Crystal record: Ca2AuAg (P4/mmm)

The starting structure is a calculated one from the Alexandria database (agm003166212).

Method
We optimised the atoms and lattice with plane-wave r2SCAN in our DFT code, keeping the symmetry. For comparison we relaxed it with the hybrid HSE06 (our DFT code).

Computing times, on virtual CPUs of a shared AMD EPYC server
Method | k-points | One run
r2SCAN (our DFT code) | 8×8×11 | 36 s on 1 CPU
r2SCAN+SOC (our DFT code) | 8×8×11 | 87 s on 2 CPUs
HSE06 (our DFT code) | 7×7×9 | 48 s on 4 CPUs
HISS+SOC (our DFT code) | 7×7×9 | 84 s on 16 CPUs
One run is the wall time to compute the 4-atom cell from scratch, at fixed geometry with those k-points, plus any analysis of its bands, orbitals and charges, which differs between methods.

The plasma energy is the unscreened one, from the bands' slopes on the Fermi surface, which was sampled on a fine grid of its own, and not on the k-mesh. It is not the plasmon's energy, which is shifted by transitions between bands. Among metals that have been measured, Drude fits to optical data mostly come within 10% of such values for simple and noble metals. They are up to about 40% lower for transition metals and their compounds, and lower still for strongly correlated ones. The mean over directions is a root mean square. Spin-orbit coupling can matter with Au: in tests on metals with 5d elements, it lowered the plasma energy by 5% typically and 17% at most. The resistivity is only the part that phonons cause in a perfect, ordered crystal, by the Boltzmann equation with harmonic phonons and no thermal expansion. In tests, half of 74 compounds measured 1.1 to 2 times r2SCAN's value, or 1.2 to 2.1 times PBEsol's, in part from their defects. A quarter measured more, carbides often several times as much, and a few about a third less than was computed. Spin-orbit coupling is left out, and can matter with Au: in tests with Ta, W, Re, Ir and Pt, leaving it out put the resistivity 4 to 36% low. The mean over directions is the inverse of the mean conductivity, and is near a polycrystal's value. HSE06 tends to make a metal's bands too wide and its moments too large, so a GGA is often nearer to measurement.

Structure
The crystal is tetragonal (P4/mmm). Its primitive cell in POSCAR format:
Ca2AuAg
1.0
5.1268 0 0
0 5.1268 0
0 0 3.6659
Ca Ag Au
2 1 1
Direct
0 0.5 0.5
0.5 0 0.5
0 0 0
0.5 0.5 0

Properties
Method | Formation energy (eV/atom) | Volume per atom (Å³) | Resistivity from phonons at 300 K (mean over directions), in μΩ cm | Drude plasma energy (mean over directions), in eV
r2SCAN | −0.550 | 24.09 | 11.5 | 6.41
HSE06 | −0.487 | 25.20 | n/a | n/a

It has no band gap in r2SCAN. It has none in HSE06 or HISS+SOC either. LDA in the program Quantum ESPRESSO disagrees on the volume per atom, giving 22.08 Å³.

Stability
At 0 K, r2SCAN finds no imaginary vibration in a supercell of 64 atoms.